Computed properties of W4Ir7Pt (P3m1)

This crystal was derived from Mo4Ru7Pt (P3m1; itself made from Ru by substitution) by replacing Ru by Ir, then replacing Mo by W.

The geometry is from PBE (Quantum ESPRESSO, 50 Ry cutoff) under symmetry constraints. Values from the machine-learned potential PET-OMAD-S follow a separate relaxation.

Computing times, on virtual CPUs of a shared server
Method | k-points | One run
PBE (Quantum ESPRESSO) | 13×13×1 | 2.5 min on 8 CPUs
r2SCAN (VASP) | 13×13×1 | not given
PET-OMAD-S | n/a | under 1 s on 1 CPU
One run is the wall time to compute the 12-atom cell from scratch, at fixed geometry with those k-points, plus any analysis of its bands, orbitals and charges, which differs between methods.

The density of states is a broadened average over interpolated bands, and can be 20% or more from the value at the Fermi level itself.

Method | Formation energy (eV/atom) | Volume per atom (Å³) | Bulk modulus (GPa) | Density of states within 0.4 eV of E_F (states/eV per atom)
PBE | −0.082 | 15.13 | n/a | 0.83
PET-OMAD-S | −0.078 | 14.69 | 325 | n/a

It has no band gap in PBE, and the states at the Fermi level are mainly Ir d.

At 0 K, PET-OMAD-S finds no imaginary vibration in a supercell of 48 atoms.

The crystal is trigonal, P3m1 (No. 156), with a = 2.783 Å, c = 27.076 Å. Its sites are W 1b (1/3, 2/3, 0.2038), 1c (2/3, 1/3, 0.2958), 1c (2/3, 1/3, 0.6279), 1c (2/3, 1/3, 0.9563); Ir 1b (1/3, 2/3, 0.0370), 1c (2/3, 1/3, 0.1241), 1b (1/3, 2/3, 0.3757), 1c (2/3, 1/3, 0.4585), 1b (1/3, 2/3, 0.7075), 1c (2/3, 1/3, 0.7917), 1b (1/3, 2/3, 0.8759); Pt 1b (1/3, 2/3, 0.5458).